Relaxed structures: Al2O3

Films of Al2O3 with (0001) faces were cut to different thicknesses. Each has the bulk's composition, and bare surfaces. The in-plane lattice was held at the bulk's, and all atoms relaxed.

The (0001) surface of Al2O3 (R-3c), 4.3 Å film, relaxed in PBEsol (Quantum ESPRESSO):
10
Lattice="4.7799 0 0 -2.39 4.1395 0 0 0 16.8499" pbc="T T F"
Al 0 2.76 7.041
O 3.23 0.075 7.346
O 0.84 1.305 7.346
O 3.1 2.76 7.346
Al 0 0 8.425
Al 2.39 1.38 8.425
O 1.55 0.075 9.504
O 3.94 1.305 9.504
O 1.68 2.76 9.504
Al 0 2.76 9.809

The (0001) surface of Al2O3 (R-3c), 6.5 Å film, relaxed in PBEsol (Quantum ESPRESSO):
15
Lattice="4.7799 0 0 -2.39 4.1395 0 0 0 19.0189" pbc="T T F"
O 3.208 0.109 7.352
O 0.881 1.307 7.352
O 3.081 2.723 7.352
Al 0 2.76 7.368
Al 0 0 8.22
Al 2.39 1.38 8.444
O 1.52 0 9.509
O -0.76 1.316 9.509
O 1.63 2.823 9.509
Al 0 2.76 10.575
Al 0 0 10.798
O 0.691 1.416 11.667
Al 2.39 1.38 11.651
O -1.509 2.833 11.667
O 0.818 4.03 11.667

The (0001) surface of Al2O3 (R-3c), 8.7 Å film, relaxed in PBEsol (Quantum ESPRESSO):
20
Lattice="4.7799 0 0 -2.39 4.1395 0 0 0 21.1878" pbc="T T F"
O 3.199 0.113 7.335
O 0.888 1.313 7.335
O 3.083 2.714 7.335
Al 0 2.76 7.253
Al 0 0 8.198
Al 2.39 1.38 8.485
O -0.735 1.295 9.49
O 1.636 2.855 9.49
O -0.901 4.129 9.49
Al 0 2.76 10.393
Al 0 0 10.795
O 0.735 1.465 11.698
O -1.489 2.77 11.698
O 0.754 4.044 11.698
Al 2.39 1.38 12.703
Al 0 2.76 12.989
Al 0 0 13.935
O 1.697 0.046 13.853
O 3.892 1.447 13.853
O 1.581 2.647 13.853

The (0001) surface of Al2O3 (R-3c), 10.8 Å film, relaxed in PBEsol (Quantum ESPRESSO):
25
Lattice="4.7799 0 0 -2.39 4.1395 0 0 0 23.3568" pbc="T T F"
Al 0 2.76 7.234
O 3.201 0.111 7.332
O 0.885 1.312 7.332
O 3.084 2.717 7.332
Al 0 0 8.21
Al 2.39 1.38 8.477
O -0.74 1.289 9.489
O 1.643 2.854 9.489
O -0.904 4.136 9.489
Al 0 2.76 10.367
Al 0 0 10.831
O 0.733 1.491 11.678
O -1.465 2.76 11.678
O 0.733 4.029 11.678
Al 2.39 1.38 12.526
Al 0 2.76 12.99
O 1.65 0.091 13.867
O 3.876 1.384 13.867
O 1.643 2.665 13.867
Al 0 0 14.88
Al 2.39 1.38 15.147
O 3.275 0.068 16.024
O 0.811 1.269 16.024
O 3.084 2.803 16.024
Al 0 2.76 16.123
